Relaxed structures: SrBe3O4

One point defect at a time was put into SrBe3O4: O vacancy (3-fold site); O vacancy (5-fold site). The perfect cell has 48 atoms. Its lattice was held, and the atoms relaxed.

A neutral O vacancy (3-fold site) in SrBe3O4 (P-62c), 48-atom cell, relaxed in PBE (VASP):
47
Lattice="0 8.0146 0 -6.9408 -4.0073 0 0 0 8.9959" pbc="T T T"
O -3.854 -1.339 0.01
O -6.175 0 0
Be -4.628 0 0
O -1.545 0 0
Be -0.001 0 0
O -6.169 2.668 0.006
O -1.542 2.668 0.005
O -3.862 4.007 0
Be -2.316 4.007 0
Be -4.634 -2.671 0.638
Be -2.316 1.327 0.64
Be 0 5.344 0.643
O -4.653 -2.672 2.249
O -2.321 1.313 2.247
Sr -4.613 2.665 2.246
Sr -0.027 2.681 2.242
O -0.006 5.339 2.252
Sr -2.307 6.658 2.253
Be -4.616 -2.64 3.829
Be -6.939 1.326 3.857
Be -2.303 1.339 3.854
O -6.131 -2.674 4.513
O -3.841 -1.339 4.482
O -6.163 0 4.498
Be -4.62 0 4.498
O -1.522 0 4.498
O -3.841 1.339 4.513
O -6.131 2.674 4.483
O -1.546 2.687 4.477
Be -6.915 4.007 4.498
Be -2.396 4.007 4.498
O -1.546 5.327 4.519
Be -6.939 -1.326 5.139
Be -2.303 6.676 5.142
Be -4.616 2.64 5.167
O -2.321 -1.313 6.749
Sr -2.307 1.356 6.743
O -4.653 2.672 6.747
O -0.006 2.675 6.744
Sr -4.613 5.349 6.75
Sr -0.027 5.334 6.754
Be -2.316 -1.327 8.356
Be -4.634 2.671 8.358
Be 0 2.671 8.353
O -6.169 -2.668 8.99
O -3.854 1.339 8.986
O -1.542 5.347 8.991

A neutral O vacancy (5-fold site) in SrBe3O4 (P-62c), 48-atom cell, relaxed in PBE (VASP):
{"group": "P-6", "cell": {"a": 8.015, "c": 8.996}, "sites": [["Be", "2g", 0, 0, 0.1789], ["Be", "2h", "1/3", "2/3", 0.1793], ["Be", "2i", "2/3", "1/3", 0.181], ["Be", "6l", 0.0006, 0.6669, 0.3212], ["Be", "6l", 0.3344, 0.0006, 0.2483], ["O", "1a", 0, 0, 0], ["O", "1c", "1/3", "2/3", 0], ["O", "3k", 0.3337, 0.3322, 0.5], ["O", "6l", 0.1107, 0.222, 0.2502], ["O", "6l", 0.1118, 0.5564, 0.2507], ["O", "6l", 0.4458, 0.2241, 0.2485], ["Sr", "1b", 0, 0, 0.5], ["Sr", "1d", "1/3", "2/3", 0.5], ["Sr", "1f", "2/3", "1/3", 0.5], ["Sr", "3j", 0.0068, 0.673, 0]]}
